Relaxed structures: Au5Ga2Ge2

Films of Au5Ga2Ge2 were cut with (100) or (110) faces. Each has the bulk's composition, and bare surfaces. Indices refer to the conventional cell of the ordered crystal (C2/m). The in-plane lattice was held at the bulk's, and all atoms relaxed.

Au5Ga2Ge2 (C2/m), relaxed in PBEsol:
{"group": "C2/m", "cell": {"a": 12.79, "b": 3.717, "c": 8.654, "beta": 122.92}, "sites": [["Au", "2a", 0, 0, 0], ["Au", "4i", 0.0976, 0, 0.7753], ["Au", "4i", 0.1065, 0.5, 0.3033], ["Ga", "4i", 0.1644, 0.5, 0.0375], ["Ge", "4i", 0.1501, 0, 0.5325]]}

The (100) surface of Au5Ga2Ge2 (C2/m), 10.7 Å film, relaxed in r2SCAN:
18
Lattice="8.6389 0 0 0 3.7987 0 0 0 21.9023" pbc="T T F"
Ga 2.461 0 6.565
Au 0.76 1.899 6.92
Ge 6.888 1.899 6.876
Au 5.247 0 6.99
Au 3.492 1.899 8.163
Au 1.676 0 9.381
Au 6.187 1.899 9.426
Ge 0.045 1.899 9.819
Ga 4.351 0 9.91
Ga 6.052 1.899 11.992
Ge 1.718 0 12.083
Au 4.215 0 12.476
Au 0.088 1.899 12.521
Au 6.91 0 13.739
Au 5.156 1.899 14.913
Au 1.004 0 14.983
Ge 3.514 0 15.026
Ga 7.941 1.899 15.337

The (100) surface of Au5Ga2Ge2 (C2/m), 10.7 Å film, relaxed in PBEsol:
18
Lattice="8.6539 0 0 0 3.718 0 0 0 21.9023" pbc="T T F"
Ga 2.532 0 6.528
Ge 6.977 1.859 6.886
Au 5.303 0 7.061
Au 0.818 1.859 7.07
Au 3.512 1.859 8.189
Au 1.653 0 9.351
Au 6.18 1.859 9.402
Ga 4.333 0 9.947
Ge 0.002 1.859 9.882
Ge 1.764 0 12.021
Ga 6.088 1.859 11.955
Au 4.241 0 12.501
Au 0.113 1.859 12.551
Au 6.908 0 13.713
Au 0.948 0 14.833
Au 5.117 1.859 14.841
Ge 3.443 0 15.016
Ga 7.889 1.859 15.374

The (110) surface of Au5Ga2Ge2 (C2/m), 10.5 Å film, relaxed in r2SCAN:
27
Lattice="6.7389 0.0043 0 -2.1647 7.3247 0 0 0 22.7843" pbc="T T F"
Ge 0.017 4.236 6.901
Au 4.443 5.373 6.897
Ga -0.557 7.222 7.153
Au 1.659 6.113 7.455
Au 5.9 0.605 7.799
Au 1.341 2.254 8.28
Ge 3.026 4.092 8.563
Ga 3.614 1.145 8.828
Au 5.477 3.19 8.934
Ga 0.241 0.762 10.313
Au 2.991 6.008 10.258
Ge -1.329 5.045 10.656
Au 0.313 6.956 10.777
Au 4.643 1.26 11.392
Au 0.069 2.884 12.008
Ge 1.711 4.796 12.128
Ga 2.306 1.754 12.471
Au 4.13 3.837 12.526
Au 1.644 6.655 13.851
Ga 5.671 1.375 13.956
Ge 4.094 5.753 14.221
Au 1.205 0.262 14.505
Au 3.386 1.915 14.985
Au 5.462 3.732 15.33
Ga 0.939 2.619 15.632
Au 2.678 4.472 15.887
Ge 0.365 5.604 15.883

The (110) surface of Au5Ga2Ge2 (C2/m), 10.5 Å film, relaxed in PBEsol:
27
Lattice="6.6604 0.0015 0 -2.1426 7.3796 0 0 0 22.7843" pbc="T T F"
Ge 0.066 4.188 7.036
Au 4.435 5.305 7.036
Ga -0.488 7.156 7.33
Au 1.719 6.04 7.588
Au 5.893 0.505 7.86
Au 1.37 2.195 8.298
Ge 3.034 4.029 8.714
Ga 3.625 1.094 8.842
Au 5.474 3.079 9.048
Au 2.994 6.039 10.321
Ga 0.264 0.754 10.372
Ge -1.252 5.058 10.618
Au 0.352 6.975 10.768
Au 4.588 1.267 11.392
Au 0.022 2.938 12.016
Ge 1.626 4.855 12.167
Ga 2.253 1.779 12.413
Au 4.039 3.875 12.464
Au 1.56 6.836 13.737
Ga 5.551 1.441 13.943
Ge 4 5.885 14.07
Au 1.146 0.338 14.486
Au 3.284 2.03 14.925
Au 5.315 3.874 15.197
Ga 0.861 2.757 15.454
Au 2.599 4.61 15.748
Ge 0.308 5.725 15.748
